Relaxed structures: V4CP2N

In V4CP2N, every V atom was replaced by Nb or Ta. Each began in the structure of V4CP2N, and the atoms and the lattice relaxed within its symmetry.

V4CP2N (P-3m1), relaxed in vdW-DF3-opt2 (Quantum ESPRESSO):
{"group": "P-3m1", "cell": {"a": 3.046, "c": 10.882}, "sites": [["C", "1a", 0, 0, 0], ["N", "1b", 0, 0, 0.5], ["P", "2d", "1/3", "2/3", 0.7489], ["V", "2d", "1/3", "2/3", 0.0978], ["V", "2d", "1/3", "2/3", 0.406]]}

Nb4CP2N (P-3m1), relaxed in PBEsol (our DFT code):
{"group": "P-3m1", "cell": {"a": 3.257, "c": 11.514}, "sites": [["C", "1a", 0, 0, 0], ["N", "1b", 0, 0, 0.5], ["Nb", "2d", "1/3", "2/3", 0.1002], ["Nb", "2d", "1/3", "2/3", 0.4036], ["P", "2d", "1/3", "2/3", 0.7479]]}

Nb4CP2N (P-3m1), relaxed in vdW-DF3-opt2 (Quantum ESPRESSO):
{"group": "P-3m1", "cell": {"a": 3.282, "c": 11.535}, "sites": [["C", "1a", 0, 0, 0], ["N", "1b", 0, 0, 0.5], ["Nb", "2d", "1/3", "2/3", 0.1], ["Nb", "2d", "1/3", "2/3", 0.4038], ["P", "2d", "1/3", "2/3", 0.7479]]}

Ta4CP2N (P-3m1), relaxed in PBEsol (our DFT code):
{"group": "P-3m1", "cell": {"a": 3.246, "c": 11.5}, "sites": [["C", "1a", 0, 0, 0], ["N", "1b", 0, 0, 0.5], ["P", "2d", "1/3", "2/3", 0.7478], ["Ta", "2d", "1/3", "2/3", 0.1002], ["Ta", "2d", "1/3", "2/3", 0.4017]]}

Ta4CP2N (P-3m1), relaxed in vdW-DF3-opt2 (Quantum ESPRESSO):
{"group": "P-3m1", "cell": {"a": 3.274, "c": 11.5}, "sites": [["C", "1a", 0, 0, 0], ["N", "1b", 0, 0, 0.5], ["P", "2d", "1/3", "2/3", 0.7477], ["Ta", "2d", "1/3", "2/3", 0.0999], ["Ta", "2d", "1/3", "2/3", 0.4023]]}

Ta4CP2N (P-3m1), held on the lattice of V4CP2N, relaxed in r2SCAN (our DFT code):
{"group": "P-3m1", "cell": {"a": 3.061, "c": 10.813}, "sites": [["C", "1a", 0, 0, 0], ["N", "1b", 0, 0, 0.5], ["P", "2d", "1/3", "2/3", 0.7496], ["Ta", "2d", "1/3", "2/3", 0.103], ["Ta", "2d", "1/3", "2/3", 0.3944]]}

Ta4CP2N (P-3m1), held on the lattice of V4CP2N, relaxed in PBEsol (our DFT code):
{"group": "P-3m1", "cell": {"a": 3.019, "c": 10.863}, "sites": [["C", "1a", 0, 0, 0], ["N", "1b", 0, 0, 0.5], ["P", "2d", "1/3", "2/3", 0.7498], ["Ta", "2d", "1/3", "2/3", 0.1031], ["Ta", "2d", "1/3", "2/3", 0.3943]]}

Ta4CP2N (P-3m1), held on the lattice of V4CP2N, relaxed in vdW-DF3-opt2 (Quantum ESPRESSO):
{"group": "P-3m1", "cell": {"a": 3.046, "c": 10.882}, "sites": [["C", "1a", 0, 0, 0], ["N", "1b", 0, 0, 0.5], ["P", "2d", "1/3", "2/3", 0.7497], ["Ta", "2d", "1/3", "2/3", 0.103], ["Ta", "2d", "1/3", "2/3", 0.3947]]}
